Relaxed structures: Pt3In

The amount of Bi in Pt3In was varied, by putting it in place of one Pt atom in cells of 32, 16 and 8 atoms. In each cell the atoms and the lattice relaxed.

Pt3In (Pm-3m), relaxed in rVV10 (VASP):
{"group": "Pm-3m", "cell": {"a": 4.098}, "sites": [["In", "1a", 0, 0, 0], ["Pt", "3c", 0, 0.5, 0.5]]}

Bi substituting for Pt in Pt3In (Pm-3m), 4.17% Bi, relaxed in r2SCAN (our DFT code):
{"group": "P4/mmm", "cell": {"a": 8.119, "c": 8.016}, "sites": [["Bi", "1a", 0, 0, 0], ["In", "4j", 0.2661, 0.2661, 0], ["In", "4k", 0.2467, 0.2467, 0.5], ["Pt", "1b", 0, 0, 0.5], ["Pt", "1c", 0.5, 0.5, 0], ["Pt", "1d", 0.5, 0.5, 0.5], ["Pt", "2e", 0, 0.5, 0.5], ["Pt", "2f", 0, 0.5, 0], ["Pt", "8s", 0, 0.2531, 0.2461], ["Pt", "8t", 0.2494, 0.5, 0.2566]]}

Bi substituting for Pt in Pt3In (Pm-3m), 4.17% Bi, relaxed in PBEsol (our DFT code):
{"group": "P4/mmm", "cell": {"a": 8.071, "c": 7.98}, "sites": [["Bi", "1a", 0, 0, 0], ["In", "4j", 0.2653, 0.2653, 0], ["In", "4k", 0.247, 0.247, 0.5], ["Pt", "1b", 0, 0, 0.5], ["Pt", "1c", 0.5, 0.5, 0], ["Pt", "1d", 0.5, 0.5, 0.5], ["Pt", "2e", 0, 0.5, 0.5], ["Pt", "2f", 0, 0.5, 0], ["Pt", "8s", 0, 0.2533, 0.2468], ["Pt", "8t", 0.2495, 0.5, 0.2563]]}

Bi substituting for Pt in Pt3In (Pm-3m), 4.17% Bi, relaxed in HSE06 (our DFT code):
{"group": "P4/mmm", "cell": {"a": 8.105, "c": 7.988}, "sites": [["Bi", "1a", 0, 0, 0], ["In", "4j", 0.2667, 0.2667, 0], ["In", "4k", 0.2464, 0.2464, 0.5], ["Pt", "1b", 0, 0, 0.5], ["Pt", "1c", 0.5, 0.5, 0], ["Pt", "1d", 0.5, 0.5, 0.5], ["Pt", "2e", 0, 0.5, 0.5], ["Pt", "2f", 0, 0.5, 0], ["Pt", "8s", 0, 0.2521, 0.2444], ["Pt", "8t", 0.249, 0.5, 0.257]]}

Bi substituting for Pt in Pt3In (Pm-3m), 4.17% Bi, relaxed in HSE12 (our DFT code):
{"group": "P4/mmm", "cell": {"a": 8.101, "c": 7.964}, "sites": [["Bi", "1a", 0, 0, 0], ["In", "4j", 0.267, 0.267, 0], ["In", "4k", 0.2462, 0.2462, 0.5], ["Pt", "1b", 0, 0, 0.5], ["Pt", "1c", 0.5, 0.5, 0], ["Pt", "1d", 0.5, 0.5, 0.5], ["Pt", "2e", 0, 0.5, 0.5], ["Pt", "2f", 0, 0.5, 0], ["Pt", "8s", 0, 0.2517, 0.2437], ["Pt", "8t", 0.2489, 0.5, 0.2572]]}

Bi substituting for Pt in Pt3In (Pm-3m), 8.33% Bi, relaxed in r2SCAN (our DFT code):
{"group": "I4/mmm", "cell": {"a": 8.216, "c": 8.015}, "sites": [["Bi", "2a", 0, 0, 0], ["In", "8h", 0.2328, 0.2328, 0.5], ["Pt", "2b", 0, 0, 0.5], ["Pt", "4c", 0, 0.5, 0], ["Pt", "16n", 0, 0.2544, 0.2426]]}

Bi substituting for Pt in Pt3In (Pm-3m), 8.33% Bi, relaxed in PBEsol (our DFT code):
{"group": "I4/mmm", "cell": {"a": 8.163, "c": 7.988}, "sites": [["Bi", "2a", 0, 0, 0], ["In", "8h", 0.2338, 0.2338, 0.5], ["Pt", "2b", 0, 0, 0.5], ["Pt", "4c", 0, 0.5, 0], ["Pt", "16n", 0, 0.2545, 0.2434]]}

Bi substituting for Pt in Pt3In (Pm-3m), 8.33% Bi, relaxed in HSE06 (our DFT code):
{"group": "I4/mmm", "cell": {"a": 8.207, "c": 7.971}, "sites": [["Bi", "2a", 0, 0, 0], ["In", "8h", 0.2321, 0.2321, 0.5], ["Pt", "2b", 0, 0, 0.5], ["Pt", "4c", 0, 0.5, 0], ["Pt", "16n", 0, 0.2534, 0.241]]}

Bi substituting for Pt in Pt3In (Pm-3m), 8.33% Bi, relaxed in HSE12 (our DFT code):
{"group": "I4/mmm", "cell": {"a": 8.198, "c": 7.953}, "sites": [["Bi", "2a", 0, 0, 0], ["In", "8h", 0.2318, 0.2318, 0.5], ["Pt", "2b", 0, 0, 0.5], ["Pt", "4c", 0, 0.5, 0], ["Pt", "16n", 0, 0.2531, 0.2405]]}

Bi substituting for Pt in Pt3In (Pm-3m), 16.7% Bi, relaxed in r2SCAN (our DFT code):
{"group": "I4/mmm", "cell": {"a": 6.311, "c": 7.172}, "sites": [["Bi", "2b", 0, 0, 0.5], ["In", "4c", 0, 0.5, 0], ["Pt", "2a", 0, 0, 0], ["Pt", "8f", 0.25, 0.25, 0.25]]}

Bi substituting for Pt in Pt3In (Pm-3m), 16.7% Bi, relaxed in PBEsol (our DFT code) (doubtful: this method may have relaxed the cell to another structure than the given one):
{"group": "I4/mmm", "cell": {"a": 6.0, "c": 7.767}, "sites": [["Bi", "2b", 0, 0, 0.5], ["In", "4c", 0, 0.5, 0], ["Pt", "2a", 0, 0, 0], ["Pt", "8f", 0.25, 0.25, 0.25]]}

Bi substituting for Pt in Pt3In (Pm-3m), 16.7% Bi, relaxed in rVV10 (VASP):
{"group": "I4/mmm", "cell": {"a": 6.453, "c": 7.323}, "sites": [["Bi", "2b", 0, 0, 0.5], ["In", "4c", 0, 0.5, 0], ["Pt", "2a", 0, 0, 0], ["Pt", "8f", 0.25, 0.25, 0.25]]}

Bi substituting for Pt in Pt3In (Pm-3m), 16.7% Bi, relaxed in LAK (VASP):
{"group": "I4/mmm", "cell": {"a": 6.483, "c": 7.211}, "sites": [["Bi", "2b", 0, 0, 0.5], ["In", "4c", 0, 0.5, 0], ["Pt", "2a", 0, 0, 0], ["Pt", "8f", 0.25, 0.25, 0.25]]}

Bi substituting for Pt in Pt3In (Pm-3m), 16.7% Bi, relaxed in HSE06 (our DFT code):
{"group": "I4/mmm", "cell": {"a": 6.37, "c": 6.989}, "sites": [["Bi", "2b", 0, 0, 0.5], ["In", "4c", 0, 0.5, 0], ["Pt", "2a", 0, 0, 0], ["Pt", "8f", 0.25, 0.25, 0.25]]}

Bi substituting for Pt in Pt3In (Pm-3m), 16.7% Bi, relaxed in HSE12 (our DFT code):
{"group": "I4/mmm", "cell": {"a": 6.379, "c": 6.934}, "sites": [["Bi", "2b", 0, 0, 0.5], ["In", "4c", 0, 0.5, 0], ["Pt", "2a", 0, 0, 0], ["Pt", "8f", 0.25, 0.25, 0.25]]}
